Relaxed structures: PdAg2Cu3Sn2

A uniaxial stress strained PdAg2Cu3Sn2 along [100]. Positive strain is tensile. Indices refer to the conventional cell of the ordered crystal (Pm). The atoms and the rest of the lattice relaxed, so that the only stress is the imposed one.

PdAg2Cu3Sn2 (Pm), relaxed in PBE (VASP):
{"group": "Pm", "cell": {"a": 5.061, "b": 4.59, "c": 5.693, "beta": 91.03}, "sites": [["Ag", "1a", 0.1502, 0, 0.7509], ["Ag", "1a", 0.1674, 0, 0.2522], ["Cu", "1a", 0.6842, 0, 0.5045], ["Cu", "1b", 0.3132, 0.5, 0.0014], ["Cu", "1b", 0.8455, 0.5, 0.7459], ["Pd", "1b", 0.8211, 0.5, 0.2446], ["Sn", "1a", 0.6613, 0, 0.9963], ["Sn", "1b", 0.3571, 0.5, 0.5042]]}

PdAg2Cu3Sn2 (Pm), relaxed in LDA (SIESTA):
{"group": "Pm", "cell": {"a": 4.923, "b": 4.468, "c": 5.543, "beta": 91.13}, "sites": [["Ag", "1a", 0.1487, 0, 0.7504], ["Ag", "1a", 0.1681, 0, 0.2518], ["Cu", "1a", 0.6878, 0, 0.503], ["Cu", "1b", 0.308, 0.5, 0.001], ["Cu", "1b", 0.8467, 0.5, 0.7467], ["Pd", "1b", 0.8244, 0.5, 0.2461], ["Sn", "1a", 0.6589, 0, 0.9953], ["Sn", "1b", 0.3575, 0.5, 0.5057]]}

PdAg2Cu3Sn2 (Pm), -0.8% uniaxial strain along [100], relaxed in PBE (VASP):
{"group": "Pm", "cell": {"a": 5.021, "b": 4.605, "c": 5.708, "beta": 90.98}, "sites": [["Ag", "1a", 0.1512, 0, 0.7504], ["Ag", "1a", 0.1686, 0, 0.2521], ["Cu", "1a", 0.6828, 0, 0.5045], ["Cu", "1b", 0.3144, 0.5, 0.0005], ["Cu", "1b", 0.8444, 0.5, 0.7469], ["Pd", "1b", 0.8215, 0.5, 0.2452], ["Sn", "1a", 0.6627, 0, 0.9968], ["Sn", "1b", 0.3544, 0.5, 0.5037]]}

PdAg2Cu3Sn2 (Pm), -0.8% uniaxial strain along [100], relaxed in LDA (SIESTA):
{"group": "Pm", "cell": {"a": 4.884, "b": 4.48, "c": 5.561, "beta": 91.08}, "sites": [["Ag", "1a", 0.1501, 0, 0.7499], ["Ag", "1a", 0.1692, 0, 0.2516], ["Cu", "1a", 0.6869, 0, 0.5032], ["Cu", "1b", 0.3093, 0.5, 0.0001], ["Cu", "1b", 0.845, 0.5, 0.7478], ["Pd", "1b", 0.8241, 0.5, 0.2465], ["Sn", "1a", 0.6607, 0, 0.9957], ["Sn", "1b", 0.3548, 0.5, 0.5052]]}

PdAg2Cu3Sn2 (Pm), -1.6% uniaxial strain along [100], relaxed in PBE (VASP):
{"group": "Pm", "cell": {"a": 4.981, "b": 4.618, "c": 5.725, "beta": 90.93}, "sites": [["Ag", "1a", 0.1522, 0, 0.7499], ["Ag", "1a", 0.1695, 0, 0.252], ["Cu", "1a", 0.6817, 0, 0.5046], ["Cu", "1b", 0.3154, 0.5, 0.9995], ["Cu", "1b", 0.8433, 0.5, 0.7479], ["Pd", "1b", 0.8219, 0.5, 0.2456], ["Sn", "1a", 0.664, 0, 0.9972], ["Sn", "1b", 0.352, 0.5, 0.5033]]}

PdAg2Cu3Sn2 (Pm), -1.6% uniaxial strain along [100], relaxed in LDA (SIESTA):
{"group": "Pm", "cell": {"a": 4.844, "b": 4.491, "c": 5.58, "beta": 91.03}, "sites": [["Ag", "1a", 0.1515, 0, 0.7494], ["Ag", "1a", 0.1703, 0, 0.2516], ["Cu", "1a", 0.686, 0, 0.5034], ["Cu", "1b", 0.3102, 0.5, 0.9991], ["Cu", "1b", 0.8434, 0.5, 0.7489], ["Pd", "1b", 0.824, 0.5, 0.2468], ["Sn", "1a", 0.6623, 0, 0.9961], ["Sn", "1b", 0.3522, 0.5, 0.5049]]}

PdAg2Cu3Sn2 (Pm), -2.4% uniaxial strain along [100], relaxed in PBE (VASP):
{"group": "Pm", "cell": {"a": 4.94, "b": 4.63, "c": 5.744, "beta": 90.87}, "sites": [["Ag", "1a", 0.1534, 0, 0.7494], ["Ag", "1a", 0.1705, 0, 0.2521], ["Cu", "1a", 0.6809, 0, 0.5046], ["Cu", "1b", 0.3162, 0.5, 0.9984], ["Cu", "1b", 0.842, 0.5, 0.7489], ["Pd", "1b", 0.8221, 0.5, 0.246], ["Sn", "1a", 0.6653, 0, 0.9975], ["Sn", "1b", 0.3496, 0.5, 0.503]]}

PdAg2Cu3Sn2 (Pm), -2.4% uniaxial strain along [100], relaxed in LDA (SIESTA):
{"group": "Pm", "cell": {"a": 4.805, "b": 4.502, "c": 5.601, "beta": 90.96}, "sites": [["Ag", "1a", 0.1529, 0, 0.749], ["Ag", "1a", 0.1715, 0, 0.2517], ["Cu", "1a", 0.6854, 0, 0.5035], ["Cu", "1b", 0.3112, 0.5, 0.9982], ["Cu", "1b", 0.8416, 0.5, 0.7497], ["Pd", "1b", 0.8238, 0.5, 0.247], ["Sn", "1a", 0.6639, 0, 0.9964], ["Sn", "1b", 0.3497, 0.5, 0.5046]]}

PdAg2Cu3Sn2 (Pm), -2.4% uniaxial strain along [100], other dimensions held, relaxed in PBE (VASP):
{"group": "Pm", "cell": {"a": 4.94, "b": 4.59, "c": 5.693, "beta": 91.0}, "sites": [["Ag", "1a", 0.1523, 0, 0.7495], ["Ag", "1a", 0.1706, 0, 0.2516], ["Cu", "1a", 0.6808, 0, 0.5044], ["Cu", "1b", 0.3167, 0.5, 0.9989], ["Cu", "1b", 0.842, 0.5, 0.7486], ["Pd", "1b", 0.8226, 0.5, 0.2465], ["Sn", "1a", 0.6643, 0, 0.9969], ["Sn", "1b", 0.3507, 0.5, 0.5035]]}

PdAg2Cu3Sn2 (Pm), -2.4% uniaxial strain along [100], other dimensions held, relaxed in LDA (SIESTA):
{"group": "Pm", "cell": {"a": 4.805, "b": 4.468, "c": 5.542, "beta": 91.1}, "sites": [["Ag", "1a", 0.1515, 0, 0.749], ["Ag", "1a", 0.171, 0, 0.2512], ["Cu", "1a", 0.6848, 0, 0.503], ["Cu", "1b", 0.312, 0.5, 0.9987], ["Cu", "1b", 0.8424, 0.5, 0.7497], ["Pd", "1b", 0.8246, 0.5, 0.2475], ["Sn", "1a", 0.6625, 0, 0.9959], ["Sn", "1b", 0.3513, 0.5, 0.505]]}
